Relaxed structures: Ti3Co3Ge2Si

Hydrostatic pressure was applied to Ti3Co3Ge2Si. The atoms and the lattice relaxed at each pressure.

Ti3Co3Ge2Si (P-6), at 4 GPa, relaxed in PBEsol (Quantum ESPRESSO):
{"group": "P-6", "cell": {"a": 5.988, "c": 3.703}, "sites": [["Co", "3k", 0.4179, 0.0935, 0.5], ["Ge", "1d", "1/3", "2/3", 0.5], ["Ge", "1e", "2/3", "1/3", 0], ["Si", "1b", 0, 0, 0.5], ["Ti", "3j", 0.0999, 0.7723, 0]]}

Ti3Co3Ge2Si (P-6), at 8 GPa, relaxed in PBEsol (Quantum ESPRESSO):
{"group": "P-6", "cell": {"a": 5.95, "c": 3.681}, "sites": [["Co", "3k", 0.4181, 0.0935, 0.5], ["Ge", "1d", "1/3", "2/3", 0.5], ["Ge", "1e", "2/3", "1/3", 0], ["Si", "1b", 0, 0, 0.5], ["Ti", "3j", 0.0998, 0.772, 0]]}

Ti3Co3Ge2Si (P-6), at 12 GPa, relaxed in PBEsol (Quantum ESPRESSO):
{"group": "P-6", "cell": {"a": 5.917, "c": 3.662}, "sites": [["Co", "3j", 0.4182, 0.0936, 0], ["Ge", "1c", "1/3", "2/3", 0], ["Ge", "1f", "2/3", "1/3", 0.5], ["Si", "1a", 0, 0, 0], ["Ti", "3k", 0.0997, 0.7717, 0.5]]}
